Relaxed structures: Mg2Cd

A uniaxial stress strained Mg2Cd along [010]. Positive strain is tensile. Indices refer to the conventional cell of the ordered crystal (Cmcm). On the hexagonal axes of the simpler crystal in which Mg and Cd aren't told apart, [010] is of the type <10-10>. The atoms and the rest of the lattice relaxed, so that the only stress is the imposed one.

Mg2Cd (Cmcm), +0.8% uniaxial strain along [010], relaxed in PBE (VASP):
{"group": "Cmcm", "cell": {"a": 3.251, "b": 16.105, "c": 5.027}, "sites": [["Cd", "4c", 0, 0.3884, 0.25], ["Mg", "4c", 0, 0.0571, 0.25], ["Mg", "4c", 0, 0.2745, 0.75]]}

Mg2Cd (Cmcm), +1.6% uniaxial strain along [010], relaxed in PBE (VASP):
{"group": "Cmcm", "cell": {"a": 3.247, "b": 16.233, "c": 5.014}, "sites": [["Cd", "4c", 0, 0.3882, 0.25], ["Mg", "4c", 0, 0.057, 0.25], ["Mg", "4c", 0, 0.2748, 0.75]]}

Mg2Cd (Cmcm), +2.4% uniaxial strain along [010], relaxed in PBE (VASP):
{"group": "Cmcm", "cell": {"a": 3.241, "b": 16.361, "c": 5.002}, "sites": [["Cd", "4c", 0, 0.3879, 0.25], ["Mg", "4c", 0, 0.0568, 0.25], ["Mg", "4c", 0, 0.2753, 0.75]]}

Mg2Cd (Cmcm), +2.4% uniaxial strain along [010], other dimensions held, relaxed in PBE (VASP):
{"group": "Cmcm", "cell": {"a": 3.257, "b": 16.361, "c": 5.036}, "sites": [["Cd", "4c", 0, 0.3881, 0.25], ["Mg", "4c", 0, 0.0569, 0.25], ["Mg", "4c", 0, 0.275, 0.75]]}
